Relaxed structures: Cd4SSe2Te

In Cd4SSe2Te, every Cd atom was replaced by Zn or Hg. Each began in the structure of Cd4SSe2Te, and the atoms and the lattice relaxed within its symmetry.

Zn4SSe2Te (Pm), relaxed in PBE (VASP):
{"group": "Pm", "cell": {"a": 6.693, "b": 4.085, "c": 7.063, "beta": 90.01}, "sites": [["S", "1a", 0.6208, 0, 0.3263], ["Se", "1b", 0.1231, 0.5, 0.1738], ["Se", "1b", 0.6265, 0.5, 0.8381], ["Te", "1a", 0.13, 0, 0.6619], ["Zn", "1a", 0.5251, 0, 0.6549], ["Zn", "1a", 0.9759, 0, 0.3201], ["Zn", "1b", 0.4999, 0.5, 0.1754], ["Zn", "1b", 0.9952, 0.5, 0.8495]]}

Hg4SSe2Te (Pm), held on the lattice of Cd4SSe2Te, relaxed in PBE (VASP):
{"group": "Pm", "cell": {"a": 7.204, "b": 4.414, "c": 7.639, "beta": 90.01}, "sites": [["Hg", "1a", 0.5237, 0, 0.6551], ["Hg", "1a", 0.9733, 0, 0.3237], ["Hg", "1b", 0.0011, 0.5, 0.8506], ["Hg", "1b", 0.4998, 0.5, 0.1708], ["S", "1a", 0.6168, 0, 0.3246], ["Se", "1b", 0.1237, 0.5, 0.1772], ["Se", "1b", 0.6277, 0.5, 0.8367], ["Te", "1a", 0.1305, 0, 0.6613]]}
